Relaxed structures: ScTiCu4Al2

In ScTiCu4Al2, every Cu atom was replaced by Ni, Zn or Ag. Each began in the structure of ScTiCu4Al2, and the atoms and the lattice relaxed within its symmetry.

ScTiCu4Al2 (P4/mmm), relaxed in SOGGA11 (VASP):
{"group": "P4/mmm", "cell": {"a": 4.4, "c": 6.221}, "sites": [["Al", "1b", 0, 0, 0.5], ["Al", "1c", 0.5, 0.5, 0], ["Cu", "4i", 0, 0.5, 0.2618], ["Sc", "1a", 0, 0, 0], ["Ti", "1d", 0.5, 0.5, 0.5]]}

ScTiCu4Al2 (P4/mmm), relaxed in optB88-vdW (VASP):
{"group": "P4/mmm", "cell": {"a": 4.323, "c": 6.09}, "sites": [["Al", "1b", 0, 0, 0.5], ["Al", "1c", 0.5, 0.5, 0], ["Cu", "4i", 0, 0.5, 0.2614], ["Sc", "1a", 0, 0, 0], ["Ti", "1d", 0.5, 0.5, 0.5]]}

ScTiCu4Al2 (P4/mmm), relaxed in HSE06 (our DFT code):
{"group": "P4/mmm", "cell": {"a": 4.306, "c": 6.125}, "sites": [["Al", "1b", 0, 0, 0.5], ["Al", "1c", 0.5, 0.5, 0], ["Cu", "4i", 0, 0.5, 0.2628], ["Sc", "1a", 0, 0, 0], ["Ti", "1d", 0.5, 0.5, 0.5]]}

ScTiCu4Al2 (P4/mmm), relaxed in LDA (CP2K):
{"group": "P4/mmm", "cell": {"a": 4.232, "c": 5.959}, "sites": [["Al", "1b", 0, 0, 0.5], ["Al", "1c", 0.5, 0.5, 0], ["Cu", "4i", 0, 0.5, 0.2615], ["Sc", "1a", 0, 0, 0], ["Ti", "1d", 0.5, 0.5, 0.5]]}

ScTiNi4Al2 (P4/mmm), relaxed in r2SCAN+rVV10 (our DFT code):
{"group": "P4/mmm", "cell": {"a": 4.171, "c": 5.942}, "sites": [["Al", "1b", 0, 0, 0.5], ["Al", "1c", 0.5, 0.5, 0], ["Ni", "4i", 0, 0.5, 0.2658], ["Sc", "1a", 0, 0, 0], ["Ti", "1d", 0.5, 0.5, 0.5]]}

ScTiZn4Al2 (P4/mmm), spin-polarized, unstable to distortion according to a learned potential, relaxed in PBEsol (our DFT code):
{"group": "P4/mmm", "cell": {"a": 4.454, "c": 6.148}, "sites": [["Al", "1b", 0, 0, 0.5], ["Al", "1c", 0.5, 0.5, 0], ["Sc", "1a", 0, 0, 0], ["Ti", "1d", 0.5, 0.5, 0.5], ["Zn", "4i", 0, 0.5, 0.2596]]}

ScTiZn4Al2 (P4/mmm), spin-polarized, unstable to distortion according to a learned potential, relaxed in r2SCAN+rVV10 (our DFT code):
{"group": "P4/mmm", "cell": {"a": 4.479, "c": 6.135}, "sites": [["Al", "1b", 0, 0, 0.5], ["Al", "1c", 0.5, 0.5, 0], ["Sc", "1a", 0, 0, 0], ["Ti", "1d", 0.5, 0.5, 0.5], ["Zn", "4i", 0, 0.5, 0.2608]]}

ScTiZn4Al2 (P4/mmm), spin-polarized, unstable to distortion according to a learned potential, relaxed in HSE06 (our DFT code):
{"group": "P4/mmm", "cell": {"a": 4.528, "c": 6.235}, "sites": [["Al", "1b", 0, 0, 0.5], ["Al", "1c", 0.5, 0.5, 0], ["Sc", "1a", 0, 0, 0], ["Ti", "1d", 0.5, 0.5, 0.5], ["Zn", "4i", 0, 0.5, 0.2608]]}

ScTiAg4Al2 (P4/mmm), relaxed in PBEsol (our DFT code):
{"group": "P4/mmm", "cell": {"a": 4.546, "c": 6.447}, "sites": [["Ag", "4i", 0, 0.5, 0.2575], ["Al", "1b", 0, 0, 0.5], ["Al", "1c", 0.5, 0.5, 0], ["Sc", "1a", 0, 0, 0], ["Ti", "1d", 0.5, 0.5, 0.5]]}

ScTiAg4Al2 (P4/mmm), relaxed in SOGGA11 (VASP):
{"group": "P4/mmm", "cell": {"a": 4.637, "c": 6.66}, "sites": [["Ag", "4i", 0, 0.5, 0.2591], ["Al", "1b", 0, 0, 0.5], ["Al", "1c", 0.5, 0.5, 0], ["Sc", "1a", 0, 0, 0], ["Ti", "1d", 0.5, 0.5, 0.5]]}

ScTiAg4Al2 (P4/mmm), relaxed in optB88-vdW (VASP):
{"group": "P4/mmm", "cell": {"a": 4.585, "c": 6.558}, "sites": [["Ag", "4i", 0, 0.5, 0.257], ["Al", "1b", 0, 0, 0.5], ["Al", "1c", 0.5, 0.5, 0], ["Sc", "1a", 0, 0, 0], ["Ti", "1d", 0.5, 0.5, 0.5]]}

ScTiAg4Al2 (P4/mmm), relaxed in r2SCAN+rVV10 (our DFT code):
{"group": "P4/mmm", "cell": {"a": 4.554, "c": 6.484}, "sites": [["Ag", "4i", 0, 0.5, 0.2575], ["Al", "1b", 0, 0, 0.5], ["Al", "1c", 0.5, 0.5, 0], ["Sc", "1a", 0, 0, 0], ["Ti", "1d", 0.5, 0.5, 0.5]]}

ScTiAg4Al2 (P4/mmm), relaxed in HSE06 (our DFT code):
{"group": "P4/mmm", "cell": {"a": 4.574, "c": 6.553}, "sites": [["Ag", "4i", 0, 0.5, 0.2591], ["Al", "1b", 0, 0, 0.5], ["Al", "1c", 0.5, 0.5, 0], ["Sc", "1a", 0, 0, 0], ["Ti", "1d", 0.5, 0.5, 0.5]]}

ScTiAg4Al2 (P4/mmm), relaxed in LDA (CP2K):
{"group": "P4/mmm", "cell": {"a": 4.505, "c": 6.386}, "sites": [["Ag", "4i", 0, 0.5, 0.257], ["Al", "1b", 0, 0, 0.5], ["Al", "1c", 0.5, 0.5, 0], ["Sc", "1a", 0, 0, 0], ["Ti", "1d", 0.5, 0.5, 0.5]]}

ScTiNi4Al2 (P4/mmm), held on the lattice of ScTiCu4Al2, relaxed in r2SCAN (our DFT code):
{"group": "P4/mmm", "cell": {"a": 4.295, "c": 6.052}, "sites": [["Al", "1b", 0, 0, 0.5], ["Al", "1c", 0.5, 0.5, 0], ["Ni", "4i", 0, 0.5, 0.269], ["Sc", "1a", 0, 0, 0], ["Ti", "1d", 0.5, 0.5, 0.5]]}

ScTiNi4Al2 (P4/mmm), held on the lattice of ScTiCu4Al2, relaxed in PBEsol (our DFT code):
{"group": "P4/mmm", "cell": {"a": 4.276, "c": 6.022}, "sites": [["Al", "1b", 0, 0, 0.5], ["Al", "1c", 0.5, 0.5, 0], ["Ni", "4i", 0, 0.5, 0.2684], ["Sc", "1a", 0, 0, 0], ["Ti", "1d", 0.5, 0.5, 0.5]]}

ScTiNi4Al2 (P4/mmm), held on the lattice of ScTiCu4Al2, relaxed in r2SCAN+rVV10 (our DFT code):
{"group": "P4/mmm", "cell": {"a": 4.283, "c": 6.034}, "sites": [["Al", "1b", 0, 0, 0.5], ["Al", "1c", 0.5, 0.5, 0], ["Ni", "4i", 0, 0.5, 0.2686], ["Sc", "1a", 0, 0, 0], ["Ti", "1d", 0.5, 0.5, 0.5]]}

ScTiNi4Al2 (P4/mmm), held on the lattice of ScTiCu4Al2, relaxed in HSE06 (our DFT code):
{"group": "P4/mmm", "cell": {"a": 4.306, "c": 6.125}, "sites": [["Al", "1b", 0, 0, 0.5], ["Al", "1c", 0.5, 0.5, 0], ["Ni", "4i", 0, 0.5, 0.273], ["Sc", "1a", 0, 0, 0], ["Ti", "1d", 0.5, 0.5, 0.5]]}
